Crystal record: K2EuCdBiSb (I212121)

This crystal was modelled from K2CaCdSb2 (P-4m2) by replacing 50% of the Sb by Bi in an ordered pattern, then replacing Ca by Eu.

How was it computed?
Structure relaxed by PBEsol in a DFT program. Relaxed separately: the machine-learned potential SevenNet-l3i5 and r2SCAN.

Computing times, on virtual CPUs of a shared AMD EPYC server
Method | k-points | One run
PBEsol | 4×4×4 | 3.2 min on 1 CPU
r2SCAN | 4×4×4 | 1.7 min on 2 CPUs
HSE06 | 4×4×4 | 90 s on 12 CPUs
SevenNet-l3i5 | n/a | under 1 s on 1 CPU
One run is the wall time to compute the 12-atom cell from scratch, at fixed geometry with those k-points, plus any analysis of its bands, orbitals and charges, which differs between methods.

PBEsol: Without U the 4f levels lie too near the Fermi level. r2SCAN: Without U the 4f levels lie too near the Fermi level. Bulk K2EuCdBiSb was computed with parallel spins. At its relaxed geometry under PBEsol, the lower of two antiparallel starts ends within 15 meV per magnetic atom, so the true order is left open.

Where are the atoms?
The crystal is orthorhombic (I212121). Its primitive cell in POSCAR format:
K2EuCdBiSb
1.0
-5.0139 0 -5.0139
-5.0106 0 5.0106
5.0123 8.4777 0.0017
K Eu Cd Bi Sb
4 2 2 2 2
Direct
0.4249 0.9249 0.3497
0.9289 0.4289 0.3578
0.0751 0.0751 0.6503
0.5711 0.5711 0.6422
0.9992 0 0
0.5008 0.5 0
0.0036 0.5 0
0.4964 0 0
0.639 0.139 0.7779
0.861 0.861 0.2221
0.1446 0.6446 0.7892
0.3554 0.3554 0.2108

What does the calculation predict?
Method | Formation energy (eV/atom) | Spin moment per atom (μB) | Volume per atom (Å³) | Bulk modulus (GPa)
PBEsol | −0.584 | 1.16 | 35.50 | n/a
SevenNet-l3i5 | −0.611 | n/a | 37.62 | 17
r2SCAN | −0.732 | 1.16 | 36.97 | 21

It has no band gap in PBEsol, and the states at the Fermi level are mainly Eu f.

What is known of its stability?
At 0 K, PBEsol finds no imaginary vibration at the zone centre.